Relaxed structures: SnGeHfSiO8

In SnGeHfSiO8, every Hf atom was replaced by C, Ti or Pb. Each began in the structure of SnGeHfSiO8, and the atoms and the lattice relaxed within its symmetry.

SnGeTiSiO8 (Imm2), held on the lattice of SnGeHfSiO8, relaxed in PBEsol:
{"group": "Imm2", "cell": {"a": 6.416, "b": 6.522, "c": 5.999}, "sites": [["Ge", "2b", 0, 0.5, 0.7488], ["O", "4c", 0.2055, 0, 0.2638], ["O", "4c", 0.2099, 0, 0.7371], ["O", "4d", 0, 0.3167, 0.4855], ["O", "4d", 0, 0.3193, 0.013], ["Si", "2b", 0, 0.5, 0.2502], ["Sn", "2a", 0, 0, 0.0003], ["Ti", "2a", 0, 0, 0.5021]]}
